Relaxed structures: Cu2WO4

In Cu2WO4, one Cu atom in 8 (site 1 of 5) was replaced by Be or Ca. All runs used one cell of 28 atoms, in which the atoms and the lattice relaxed.

Cu2WO4 (P-1), relaxed in r2SCAN:
{"group": "P-1", "cell": {"a": 5.861, "b": 7.895, "c": 8.14, "alpha": 110.19, "beta": 95.08, "gamma": 92.96}, "sites": [["Cu", "1e", 0.5, 0.5, 0], ["Cu", "1h", 0.5, 0.5, 0.5], ["Cu", "2i", 0.2803, 0.7958, 0.0986], ["Cu", "2i", 0.3575, 0.2575, 0.1632], ["Cu", "2i", 0.3719, 0.1389, 0.4525], ["O", "2i", 0.0106, 0.0464, 0.8415], ["O", "2i", 0.0662, 0.3262, 0.2135], ["O", "2i", 0.0804, 0.2131, 0.4919], ["O", "2i", 0.2078, 0.5774, 0.5512], ["O", "2i", 0.2202, 0.6776, 0.2522], ["O", "2i", 0.2506, 0.4353, 0.8306], ["O", "2i", 0.3608, 0.9579, 0.624], ["O", "2i", 0.3653, 0.8357, 0.8973], ["W", "2i", 0.0085, 0.4284, 0.6801], ["W", "2i", 0.1521, 0.8619, 0.7249]]}

Cu2WO4 (P-1), relaxed in PBEsol:
{"group": "P-1", "cell": {"a": 5.831, "b": 7.906, "c": 8.118, "alpha": 110.05, "beta": 94.92, "gamma": 92.65}, "sites": [["Cu", "1e", 0.5, 0.5, 0], ["Cu", "1h", 0.5, 0.5, 0.5], ["Cu", "2i", 0.278, 0.7973, 0.0991], ["Cu", "2i", 0.3627, 0.2608, 0.1684], ["Cu", "2i", 0.3754, 0.1405, 0.4517], ["O", "2i", 0.0028, 0.0442, 0.8402], ["O", "2i", 0.0689, 0.3262, 0.2132], ["O", "2i", 0.0844, 0.2143, 0.4928], ["O", "2i", 0.2071, 0.5775, 0.5508], ["O", "2i", 0.2194, 0.678, 0.2508], ["O", "2i", 0.2525, 0.4376, 0.8321], ["O", "2i", 0.3571, 0.9569, 0.6219], ["O", "2i", 0.3638, 0.8356, 0.8978], ["W", "2i", 0.0091, 0.4289, 0.6803], ["W", "2i", 0.1482, 0.86, 0.7239]]}

Cu2WO4 (P-1), relaxed in HSE06:
{"group": "P-1", "cell": {"a": 5.871, "b": 8.171, "c": 8.439, "alpha": 71.49, "beta": 89.37, "gamma": 85.08}, "sites": [["Cu", "1f", 0.5, 0, 0.5], ["Cu", "1h", 0.5, 0.5, 0.5], ["Cu", "2i", 0.2454, 0.4111, 0.788], ["Cu", "2i", 0.3716, 0.3332, 0.2666], ["Cu", "2i", 0.3987, 0.027, 0.1577], ["O", "2i", 0.0361, 0.3084, 0.9987], ["O", "2i", 0.0769, 0.2785, 0.3372], ["O", "2i", 0.104, 0.9944, 0.2387], ["O", "2i", 0.1884, 0.2675, 0.6587], ["O", "2i", 0.2003, 0.9549, 0.5745], ["O", "2i", 0.2628, 0.6739, 0.4439], ["O", "2i", 0.3195, 0.9037, 0.9205], ["O", "2i", 0.3385, 0.6192, 0.8176], ["W", "2i", 0.0168, 0.8153, 0.4365], ["W", "2i", 0.1283, 0.7956, 0.8345]]}

Be substituting for Cu (site 1 of 5) in Cu2WO4 (P-1), 1 in 8, spin-polarized, relaxed in r2SCAN:
28
Lattice="5.6814 -0.0222 0.1182 -0.4753 7.8739 0.1142 -0.6923 -2.7641 7.69" pbc="T T T"
O 4.389 0.187 0.49
W 1.7 4.018 1.068
W 2.457 7.271 1.419
O 0.36 3.009 1.648
O 1.166 5.697 1.902
O 2.012 0.657 2.056
O 3.016 3.688 2.207
Cu -0.523 6.064 2.528
Cu -0.097 1.762 2.9
O 3.444 6.67 2.853
Cu 4.157 3.758 3.647
Cu 2.795 5.811 4.377
O 1.446 -1.055 4.54
O 5.03 0.738 4.463
Cu 3.374 1.373 4.854
O -0.368 3.858 4.961
O 1.633 1.885 5.167
W 0.671 0.108 5.569
O 2.297 4.481 5.55
W 0.954 3.458 6.074
O -0.614 -1.046 6.485
Cu 3.393 -0.341 6.919
O -0.082 1.867 7.022
Be -0.569 -2.322 7.362
O 1.666 0.101 7.351
Cu 3.839 2.262 7.413
O 0.297 4.666 7.516
O 2.126 2.86 7.778

Be substituting for Cu (site 1 of 5) in Cu2WO4 (P-1), 1 in 8, spin-polarized, relaxed in PBEsol:
28
Lattice="5.6373 0.0417 0.2249 -0.3821 8.0248 0.2009 -0.5719 -2.7321 7.6115" pbc="T T T"
O 4.238 0.26 0.455
W 1.734 4.188 1.206
W 2.403 7.465 1.466
O 0.363 3.206 1.805
O 1.754 0.675 1.968
O 1.173 5.874 2.014
O 3.056 3.838 2.342
Cu 5.089 6.25 2.721
Cu 0.154 1.705 2.872
O 3.428 6.954 2.927
Cu 4.324 3.865 3.671
O -0.425 0.771 4.378
Cu 2.938 5.911 4.38
O 1.731 -0.954 4.727
O -0.191 3.905 4.898
Cu 3.578 1.503 4.97
O 1.821 1.968 5.22
O 2.47 4.577 5.539
W 0.867 0.224 5.659
W 1.107 3.575 6.068
O -0.429 -0.92 6.534
O 0.084 1.994 7.038
Cu 3.549 -0.129 7.056
Be -0.512 -2.291 7.265
O 1.805 0.251 7.437
Cu 3.964 2.454 7.51
O 0.417 4.806 7.462
O 2.253 3.059 7.832

Ca substituting for Cu (site 1 of 5) in Cu2WO4 (P-1), 1 in 8, spin-polarized, relaxed in r2SCAN:
28
Lattice="5.8704 -0.178 -0.138 -0.709 8.1694 -0.0773 -0.9591 -3.0296 7.6302" pbc="T T T"
O 2.941 5.681 -0.106
O 4.433 0.225 0.782
W 1.669 4.069 0.833
O 0.369 3.002 1.383
W 2.401 7.385 1.37
O 1.108 5.668 1.746
O 3.027 3.636 1.901
O 2.224 0.334 2.437
Cu -0.608 6.09 2.384
Cu -0.467 1.852 2.515
O 3.498 6.47 2.582
Cu 4.186 3.648 3.342
O 4.786 0.834 3.909
Cu 2.649 5.58 3.967
Cu 3.021 1.284 4.301
O 0.873 -1.149 4.355
O 1.314 1.827 4.882
O -0.642 3.959 5.017
W 0.153 0.176 5.224
O 2.144 4.483 5.35
O 4.617 -0.95 5.926
W 0.836 3.362 5.921
Cu 2.978 -0.368 6.409
Ca 4.148 5.14 6.57
O -0.382 1.848 6.806
O 1.26 -0.052 6.953
Cu 3.704 2.037 7.113
O 0.274 4.497 7.418

Ca substituting for Cu (site 1 of 5) in Cu2WO4 (P-1), 1 in 8, spin-polarized, relaxed in PBEsol:
28
Lattice="5.7896 0.0535 0.1171 -0.3725 8.2881 0.1143 -0.732 -2.9152 7.5571" pbc="T T T"
O 3.053 5.938 0.16
O 3.971 0.461 0.571
W 1.855 4.332 1.121
W 2.373 7.721 1.461
O 0.554 3.264 1.696
O 1.187 5.952 1.939
O 1.702 0.528 2.218
O 3.197 3.99 2.248
Cu 5.209 6.351 2.431
Cu 0.133 1.877 2.787
O 3.53 7.007 2.769
Cu 4.461 3.959 3.585
Cu 2.768 6.001 4.144
O -0.514 0.925 4.244
O 1.575 -1.038 4.681
Cu 3.588 1.543 4.785
O -0.233 4.031 4.962
O 1.803 1.941 5.083
O 2.506 4.667 5.411
W 0.74 0.253 5.504
W 1.206 3.542 6.001
O -0.626 -0.706 6.344
Ca 4.377 5.457 6.63
Cu 3.511 -0.064 6.896
O 0.046 2.024 6.929
O 1.756 0.251 7.254
Cu 4.048 2.42 7.399
O 0.517 4.707 7.401

Ca substituting for Cu (site 1 of 5) in Cu2WO4 (P-1), 1 in 8, spin-polarized, relaxed in HSE06:
28
Lattice="5.8511 -0.1556 -0.0898 -0.6652 8.4423 0.0399 -0.9037 -3.0213 7.671" pbc="T T T"
O 4.366 0.09 0.628
W 1.677 4.277 0.946
W 2.407 7.6 1.423
O 0.39 3.249 1.553
O 1.113 5.914 1.804
O 3.017 3.911 2.031
O 2.19 0.315 2.294
Cu -0.608 6.379 2.412
Cu -0.318 2.023 2.721
O 3.481 6.76 2.698
Cu 4.216 3.863 3.473
O 4.854 0.918 4.065
Cu 2.616 5.856 4.091
Cu 3.102 1.401 4.437
O 1.026 -0.999 4.607
O 1.407 1.997 5.03
O -0.524 4.103 5.095
W 0.225 0.298 5.41
O 2.206 4.637 5.455
W 0.912 3.526 6.025
O 4.683 -0.864 6.142
Ca 4.243 5.446 6.631
Cu 3.044 -0.301 6.664
O -0.302 2.004 6.92
O 1.331 0.138 7.174
Cu 3.76 2.239 7.244
O 0.326 4.656 7.484
O 2.023 2.839 7.635
